Relaxed structures: Ga4B8GeP11

A second Ge atom was put on P sites at different distances from the first, in Ge-doped GaB2P3. All runs used one cell of 24 atoms, in which the atoms and the lattice relaxed.

Ga4B8GeP11 (P3m1), relaxed in PBEsol (VASP):
{"group": "P3m1", "cell": {"a": 6.704, "c": 8.686}, "sites": [["B", "1a", 0, 0, 0.0271], ["B", "1c", "2/3", "1/3", 0.3101], ["B", "3d", 0.1681, 0.3361, 0.3166], ["B", "3d", 0.5002, 0.0004, 0.0146], ["Ga", "1b", "1/3", "2/3", 0.6605], ["Ga", "3d", 0.3404, 0.1702, 0.6514], ["Ge", "1a", 0, 0, 0.7933], ["P", "1b", "1/3", "2/3", 0.3911], ["P", "1c", "2/3", "1/3", 0.0846], ["P", "3d", 0.0001, 0.5, 0.7881], ["P", "3d", 0.1672, 0.3344, 0.0898], ["P", "3d", 0.336, 0.168, 0.3839]]}

Ga4B8GeP11 (P3m1), relaxed in RPBE+D3 (GPAW):
{"group": "P3m1", "cell": {"a": 6.771, "c": 8.77}, "sites": [["B", "1a", 0, 0, 0.0275], ["B", "1c", "2/3", "1/3", 0.3091], ["B", "3d", 0.168, 0.336, 0.3154], ["B", "3d", 0.5003, 0.0006, 0.0151], ["Ga", "1b", "1/3", "2/3", 0.6609], ["Ga", "3d", 0.3382, 0.1691, 0.6516], ["Ge", "1a", 0, 0, 0.7935], ["P", "1b", "1/3", "2/3", 0.39], ["P", "1c", "2/3", "1/3", 0.0847], ["P", "3d", 0.1671, 0.3342, 0.0897], ["P", "3d", 0.336, 0.168, 0.3831], ["P", "3d", 0.5004, 0.0008, 0.7899]]}

Ga2B4GeP5 (Cm), close pair, relaxed in PBEsol (VASP):
{"group": "Cm", "cell": {"a": 11.649, "b": 6.746, "c": 8.701, "beta": 90.08}, "sites": [["B", "2a", 0.0001, 0.5, 0.9834], ["B", "2a", 0.0066, 0, 0.9737], ["B", "2a", 0.3326, 0.5, 0.6729], ["B", "2a", 0.3334, 0, 0.6911], ["B", "4b", 0.0844, 0.2522, 0.6841], ["B", "4b", 0.248, 0.2418, 0.9874], ["Ga", "2a", 0.1653, 0.5, 0.3382], ["Ga", "2a", 0.171, 0, 0.3551], ["Ga", "4b", 0.4147, 0.2414, 0.3471], ["Ge", "2a", 0.0009, 0, 0.2045], ["Ge", "2a", 0.3324, 0.5, 0.9132], ["P", "2a", 0.1672, 0.5, 0.6077], ["P", "2a", 0.1679, 0, 0.6198], ["P", "2a", 0.3319, 0, 0.9173], ["P", "2a", 0.4997, 0, 0.2081], ["P", "4b", 0.0851, 0.2488, 0.9118], ["P", "4b", 0.2473, 0.2474, 0.2122], ["P", "4b", 0.416, 0.2482, 0.6148]]}

Ga2B4GeP5 (Cm), close pair, relaxed in RPBE+D3 (GPAW):
{"group": "Cm", "cell": {"a": 11.739, "b": 6.812, "c": 8.803, "beta": 90.06}, "sites": [["B", "2a", 0.0072, 0, 0.973], ["B", "2a", 0.3326, 0.5, 0.6738], ["B", "2a", 0.3333, 0, 0.6921], ["B", "2a", 0.4999, 0, 0.9826], ["B", "4b", 0.0844, 0.2521, 0.6854], ["B", "4b", 0.2479, 0.2413, 0.9867], ["Ga", "2a", 0.165, 0.5, 0.339], ["Ga", "2a", 0.171, 0, 0.3556], ["Ga", "4b", 0.4153, 0.2417, 0.3476], ["Ge", "2a", 0.0004, 0, 0.2033], ["Ge", "2a", 0.3325, 0.5, 0.9133], ["P", "2a", 0.1672, 0.5, 0.6089], ["P", "2a", 0.1679, 0, 0.6208], ["P", "2a", 0.3318, 0, 0.9171], ["P", "2a", 0.4993, 0, 0.2057], ["P", "4b", 0.0851, 0.2486, 0.9117], ["P", "4b", 0.2471, 0.2474, 0.2103], ["P", "4b", 0.416, 0.2482, 0.6158]]}

Ga2B4GeP5 (Cm), middle pair, spin-polarized, relaxed in PBEsol (VASP):
{"group": "Cm", "cell": {"a": 11.624, "b": 6.731, "c": 8.725, "beta": 90.01}, "sites": [["B", "2a", 0.3319, 0.5, 0.3183], ["B", "2a", 0.3378, 0, 0.3088], ["B", "2a", 0.4998, 0, 0.0095], ["B", "2a", 0.4998, 0.5, 0.0295], ["B", "4b", 0.0813, 0.2591, 0.3162], ["B", "4b", 0.2505, 0.2509, 0.0182], ["Ga", "2a", 0.1675, 0.5, 0.6576], ["Ga", "2a", 0.1753, 0, 0.6513], ["Ga", "4b", 0.4133, 0.2444, 0.6488], ["Ge", "2a", 0.0007, 0, 0.7969], ["Ge", "2a", 0.1674, 0, 0.3796], ["P", "2a", 0.0001, 0.5, 0.7846], ["P", "2a", 0.1647, 0.5, 0.3882], ["P", "2a", 0.3329, 0.5, 0.093], ["P", "2a", 0.335, 0, 0.0852], ["P", "4b", 0.0827, 0.2536, 0.0909], ["P", "4b", 0.2491, 0.2523, 0.793], ["P", "4b", 0.4166, 0.2449, 0.3815]]}

Ga2B4GeP5 (Cm), middle pair, spin-polarized, relaxed in RPBE+D3 (GPAW):
{"group": "Cm", "cell": {"a": 11.73, "b": 6.785, "c": 8.826, "beta": 90.0}, "sites": [["B", "2a", 0.0002, 0, 0.0301], ["B", "2a", 0.0003, 0.5, 0.0105], ["B", "2a", 0.1618, 0.5, 0.3076], ["B", "2a", 0.168, 0, 0.3168], ["B", "4b", 0.2495, 0.2491, 0.0191], ["B", "4b", 0.4189, 0.2405, 0.315], ["Ga", "2a", 0.3243, 0.5, 0.6497], ["Ga", "2a", 0.3327, 0, 0.6572], ["Ga", "4b", 0.087, 0.2549, 0.6486], ["Ge", "2a", 0.3325, 0.5, 0.3785], ["Ge", "2a", 0.4985, 0.5, 0.7976], ["P", "2a", 0.0001, 0.5, 0.7867], ["P", "2a", 0.1649, 0.5, 0.0855], ["P", "2a", 0.167, 0, 0.0931], ["P", "2a", 0.3354, 0, 0.3871], ["P", "4b", 0.0834, 0.2552, 0.3805], ["P", "4b", 0.2511, 0.2479, 0.7954], ["P", "4b", 0.4173, 0.2464, 0.0912]]}

Ga2B4GeP5 (P3m1), far pair, relaxed in PBEsol (VASP):
{"group": "P3m1", "cell": {"a": 6.73, "c": 8.71}, "sites": [["B", "1a", 0, 0, 0.0294], ["B", "1c", "2/3", "1/3", 0.3196], ["B", "3d", 0.01, 0.505, 0.0135], ["B", "3d", 0.1682, 0.3363, 0.3157], ["Ga", "1b", "1/3", "2/3", 0.6532], ["Ga", "3d", 0.3403, 0.1702, 0.6529], ["Ge", "1a", 0, 0, 0.7984], ["Ge", "1c", "2/3", "1/3", 0.0819], ["P", "1b", "1/3", "2/3", 0.3873], ["P", "3d", 0.0063, 0.5031, 0.7881], ["P", "3d", 0.1692, 0.3384, 0.088], ["P", "3d", 0.3364, 0.1682, 0.3852]]}

Ga2B4GeP5 (P3m1), far pair, relaxed in RPBE+D3 (GPAW):
{"group": "P3m1", "cell": {"a": 6.789, "c": 8.813}, "sites": [["B", "1a", 0, 0, 0.0302], ["B", "1c", "2/3", "1/3", 0.3194], ["B", "3d", 0.0104, 0.5052, 0.0143], ["B", "3d", 0.1682, 0.3364, 0.3143], ["Ga", "1b", "1/3", "2/3", 0.6527], ["Ga", "3d", 0.3391, 0.1696, 0.6523], ["Ge", "1a", 0, 0, 0.7995], ["Ge", "1c", "2/3", "1/3", 0.0824], ["P", "1b", "1/3", "2/3", 0.386], ["P", "3d", 0.0058, 0.5029, 0.7901], ["P", "3d", 0.1692, 0.3384, 0.0881], ["P", "3d", 0.3364, 0.1682, 0.3843]]}

GaB2P3 (P3m1), relaxed in RPBE+D3 (GPAW):
{"group": "P3m1", "cell": {"a": 3.425, "c": 8.608}, "sites": [["B", "1a", 0, 0, 0.6848], ["B", "1c", "2/3", "1/3", 0.9858], ["Ga", "1b", "1/3", "2/3", 0.3387], ["P", "1a", 0, 0, 0.9141], ["P", "1b", "1/3", "2/3", 0.6128], ["P", "1c", "2/3", "1/3", 0.2138]]}
